RuAgIrAl (F-43m)

This crystal was built from RuAgCuAl (F-43m; itself made from Cu3Al by substitution) by replacing Cu by Ir.

PBEsol: plane-wave DFT (our DFT code), gave the structure
PET-OMat-S: machine-learned potential, relaxed for itself

Computing times, on virtual CPUs of a shared Intel Xeon (Granite Rapids) server
Method | k-points | One run
PBEsol (our DFT code) | 11×11×11 | 21 s on 1 CPU
r2SCAN (our DFT code) | 11×11×11 | 18 s on 1 CPU
PET-OMat-S | n/a | under 1 s on 1 CPU
One run is the wall time to compute the 4-atom cell from scratch, at fixed geometry with those k-points, plus any analysis of its bands, orbitals and charges, which differs between methods.

A machine-learned potential finds that this structure, once disturbed, distorts and gains at least 83 meV per atom. The plasma energy is the unscreened one, from the bands' slopes on the Fermi surface, which was sampled on a fine grid of its own, and not on the k-mesh. It is not the plasmon's energy, which is shifted by transitions between bands. Among metals that have been measured, Drude fits to optical data mostly come within 10% of such values for simple and noble metals. They are up to about 40% lower for transition metals and their compounds, and lower still for strongly correlated ones. Spin-orbit coupling can matter with Ir: in tests on metals with 5d elements, it lowered the plasma energy by 5% typically and 17% at most. The product ρλ of resistivity and mean free path follows from the Fermi surface alone, which was sampled on a fine grid of its own, and not on the k-mesh. It assumes one mean free path λ for all electrons, and gives neither ρ nor λ by itself. The smaller it is, the less resistivity a thin film's or wire's surfaces add. As a guide to real films it is rough: among metals that have been measured, fits to resistivity against thickness match it for some, and are larger for most, at times tenfold. Spin-orbit coupling can matter with Ir: in tests on W and Pt, it raised ρλ by 10 to 25%.

The crystal is cubic (F-43m). Its primitive cell in POSCAR format:
RuAgIrAl
1.0
0 3.0778 3.0778
3.0778 0 3.0778
3.0778 3.0778 0
Al Ir Ru Ag
1 1 1 1
Direct
0 0 0
0.5 0.5 0.5
0.25 0.25 0.25
0.75 0.75 0.75

At 0 K, PBEsol finds it unstable against strain, though PBEsol in the program VASP finds no imaginary vibration at the zone centre. In PBEsol it is unstable against its elements.

Property | Method and value
Formation energy (eV/atom) | PBEsol gives 0.143, PET-OMat-S gives 0.120
Volume per atom (Å³) | PBEsol gives 14.58, PET-OMat-S gives 15.09
Drude plasma energy (mean over directions), in eV | PBEsol gives 3.49
Resistivity times mean free path, ρλ (mean over directions), in 10⁻¹⁶ Ω m² | PBEsol gives 10.3

It has no band gap in PBEsol, and the states at the Fermi level are mainly Ru d and Ir d.